Y2Fe8SiGe (Immm)

This crystal was modelled from YNi4Si (Cmmm) by replacing 50% of the Si by Ge in an ordered pattern, then replacing Ni by Fe.

We optimised the atoms and lattice with plane-wave r2SCAN in VASP, keeping the symmetry. We then ran MVS (VASP) on the result. For comparison we relaxed it with PBEsol (VASP) and the machine-learned potential PET-OMat-S.

Computing times, on virtual CPUs of a shared Intel Xeon server
Method | k-points | One run
r2SCAN (VASP) | 7×7×7 | not given
r2SCAN (GPAW) | 7×7×7 | 29 min on 8 CPUs
PBEsol (VASP) | 7×7×7 | not given
MVS (VASP) | 7×7×7 | not given
PET-OMat-S | n/a | under 1 s on 1 CPU
PBEsol+DMFT (w2dynamics) | 8×8×8 | not given
One run is the wall time to compute the 12-atom cell from scratch, at fixed geometry with those k-points, plus any analysis of its bands, orbitals and charges, which differs between methods. DMFT's k-points and times are for primitive cells, which can have fewer atoms, and one run covers its bands and all the iterations of its loop.

r2SCAN tends to overstate a metal's moments. MVS is the meta-GGA “made very simple”, a forerunner of SCAN. The density of states is a broadened average over interpolated bands, and can be 20% or more from the value at the Fermi level itself. The spins were started parallel, and another order may lie lower.

Formation energy (eV/atom): r2SCAN gives −0.222, PBEsol gives −0.326, PET-OMat-S gives −0.265
Spin moment per atom (μB): r2SCAN gives 1.46, PBEsol gives 1.18, MVS gives 1.60
Volume per atom (Å³): r2SCAN gives 14.62, PBEsol gives 13.72, PET-OMat-S gives 14.32
Bulk modulus (GPa): PET-OMat-S gives 108
Density of states within 0.4 eV of E_F (states/eV per atom): r2SCAN gives 0.65, PBEsol gives 0.72, MVS gives 0.73

It has no band gap in r2SCAN, and the states at the Fermi level are mainly Fe d. Dynamical mean-field theory (PBEsol+DMFT in w2dynamics; U = 6.6 eV and J = 0.82 eV on Fe d) describes the paramagnet at 600 K. Such results depend on U and J. The paramagnet is a bad metal, in which d electrons of Fe scatter too strongly to form quasiparticles, so it has no mass enhancement. It has unscreened d moments of up to 1.6 μB.

At 0 K, PET-OMat-S finds no imaginary vibration in a supercell of 24 atoms.

The crystal is orthorhombic, Immm (No. 71), with a = 5.040 Å, b = 7.888 Å, c = 8.829 Å. Its sites are Ge 2c (0, 0, 1/2); Si 2b (1/2, 0, 0); Fe 8m (0.251, 0, 0.247), 8l (0, 0.252, 0.327); Y 4g (0, 0.247, 0).